Computed properties of Hf3Co3Ni3In2Ga (Imm2)

This crystal was built from HfCoNiIn (F-43m) by replacing 33.3% of the In by Ga in an ordered pattern.

Method
Our DFT code relaxed the cell in r2SCAN, with our DFT code's soft PAW datasets, plane waves to 500 eV, Gaussian smearing of 0.1 eV. That geometry also served for the hybrid HSE06 (our DFT code). A copy was also relaxed with PBEsol (our DFT code).

Computing times, on virtual CPUs of a shared AMD EPYC server
Method | k-points | One run
r2SCAN (our DFT code) | 7×7×7 | 5.7 min on 2 CPUs
r2SCAN (GPAW) | 7×7×7 | not given
PBEsol (our DFT code) | 7×7×7 | 4.1 min on 2 CPUs
r2SCAN (our DFT code, second run) | 7×7×7 | 3.9 min on 8 CPUs
HSE06 (our DFT code) | 7×7×7 | 3.7 min on 16 CPUs
PBEsol+DMFT (w2dynamics) | 8×8×8 | not given
One run is the wall time to compute the 12-atom cell from scratch, at fixed geometry with those k-points, plus any analysis of its bands, orbitals and charges, which differs between methods. DMFT's k-points and times are for primitive cells, which can have fewer atoms, and one run covers its bands and all the iterations of its loop.

r2SCAN tends to overstate a metal's moments. HSE06 tends to make a metal's bands too wide and its moments too large, so a GGA is often nearer to measurement. The density of states is a broadened average over interpolated bands, and can be 20% or more from the value at the Fermi level itself. Bulk Hf3Co3Ni3In2Ga was computed with parallel spins. At its relaxed geometry under PBEsol, the lower of two antiparallel starts ends within 15 meV per magnetic atom, so the true order is left open. That test may not hold for r2SCAN, which finds much larger moments.

Structure
Orthorhombic, Imm2 (No. 44), with a = 4.373 Å, b = 13.118 Å, c = 6.199 Å
Co 2b (0, 1/2, 0.237), 4d (0, 0.1619, 0.257)
Ni 2b (1/2, 0, 0.263), 4d (0, 0.1620, 0.742)
Ga 2a (0, 0, 0.500)
In 4d (0, 0.3340, 0.500)
Hf 2a (0, 0, 0.999), 4d (0, 0.3338, 0.000)

Properties
Property | r2SCAN | HSE06 | PBEsol
Formation energy (eV/atom) | −0.420 | n/a | −0.401
Spin moment per atom (μB) | 0.49 | 0.50 | 0.04
Volume per atom (Å³) | 14.82 | n/a | 14.29
Density of states within 0.4 eV of E_F (states/eV per atom) | 0.29 | 0.14 | 0.79

It has no band gap in r2SCAN, and the states at the Fermi level are mainly Hf d and Ni d. It has none in HSE06 either. Dynamical mean-field theory (PBEsol+DMFT in w2dynamics; U = 7.3 eV and J = 0.88 eV on Co d; U = 8.5 eV and J = 0.93 eV on Ni d) describes the paramagnet at 600 K. Such results depend on U and J. The paramagnet is a Fermi liquid. It has a mass enhancement of 1.8 and no large unscreened d moment.

Stability
At 0 K, the machine-learned potential PET-OMat-S finds no imaginary vibration in a supercell of 48 atoms. Its r2SCAN energy of mixing from HfCoNiIn and HfCoNiGa in the F-43m structure is −21 meV/atom.